Relaxed structures: SrMg2FeH8

Films of SrMg2FeH8 with (10-10) faces were cut to different thicknesses. Each has the bulk's composition, and bare surfaces. Indices refer to the conventional cell of the ordered crystal (P-3m1). The in-plane lattice was held at the bulk's, and all atoms relaxed.

SrMg2FeH8 (P-3m1), relaxed in PBE (Quantum ESPRESSO):
{"group": "P-3m1", "cell": {"a": 4.493, "c": 6.581}, "sites": [["Fe", "1a", 0, 0, 0], ["H", "2d", "1/3", "2/3", 0.4128], ["H", "6i", 0.1609, 0.3218, 0.856], ["Mg", "2d", "1/3", "2/3", 0.1217], ["Sr", "1b", 0, 0, 0.5]]}

The (10-10) surface of SrMg2FeH8 (P-3m1), 3.9 Å film, relaxed in PBE (Quantum ESPRESSO) (doubtful):
12
Lattice="4.4919 0 0 0 6.5782 0 0 0 15.5904" pbc="T T F"
H 2.246 0.982 6.529
H 0 2.735 6.514
Mg 0 0.897 6.779
H 1.194 5.669 7.031
H 3.298 5.669 7.031
Fe 2.246 0 7.795
Sr 2.246 3.289 7.795
H 1.194 0.909 8.559
H 3.298 0.909 8.559
Mg 0 5.681 8.812
H 0 3.843 9.076
H 2.246 5.596 9.061

The (10-10) surface of SrMg2FeH8 (P-3m1), 7.8 Å film, relaxed in PBE (Quantum ESPRESSO) (doubtful):
24
Lattice="4.4919 0 0 0 6.5782 0 0 0 19.4759" pbc="T T F"
H 2.246 0.966 6.484
H 0 2.707 6.479
Mg 0 0.856 6.743
H 1.186 5.692 7.078
H 3.306 5.692 7.078
Fe 2.246 0.046 7.788
Sr 2.246 3.338 7.79
H 1.171 0.984 8.459
H 3.321 0.984 8.459
H 2.246 5.627 9.005
H 0 3.84 9.087
Mg 0 5.76 9.095
Mg 2.246 0.818 10.381
H 2.246 2.738 10.389
H 0 0.951 10.471
H 1.075 5.594 11.017
H 3.417 5.594 11.017
Sr 0 3.241 11.686
Fe 0 6.532 11.688
H 1.06 0.886 12.398
H 3.432 0.886 12.398
Mg 2.246 5.723 12.733
H 2.246 3.871 12.997
H 0 5.612 12.992

The (10-10) surface of SrMg2FeH8 (P-3m1), 11.7 Å film, relaxed in PBE (Quantum ESPRESSO) (doubtful):
36
Lattice="4.4919 0 0 0 6.5782 0 0 0 23.3614" pbc="T T F"
H 2.246 0.962 6.48
H 0 2.705 6.475
Mg 0 0.855 6.737
H 1.187 5.69 7.076
H 3.305 5.69 7.076
Fe 2.246 0.045 7.786
Sr 2.246 3.337 7.794
H 1.171 0.984 8.453
H 3.321 0.984 8.453
H 2.246 5.629 9.008
H 0 3.857 9.073
Mg 0 5.765 9.086
Mg 2.246 0.804 10.379
H 0 0.951 10.433
H 2.246 2.734 10.371
H 1.085 5.631 11.053
H 3.407 5.631 11.053
Fe 0 0 11.681
Sr 0 3.289 11.681
H 1.085 0.947 12.309
H 3.407 0.947 12.309
H 0 5.627 12.928
H 2.246 3.845 12.99
Mg 2.246 5.774 12.982
Mg 0 0.813 14.275
H 0 2.721 14.288
H 2.246 0.949 14.354
H 1.171 5.594 14.909
H 3.321 5.594 14.909
Sr 2.246 3.242 15.568
Fe 2.246 6.533 15.576
H 1.187 0.888 16.285
H 3.305 0.888 16.285
Mg 0 5.723 16.625
H 0 3.873 16.887
H 2.246 5.616 16.882
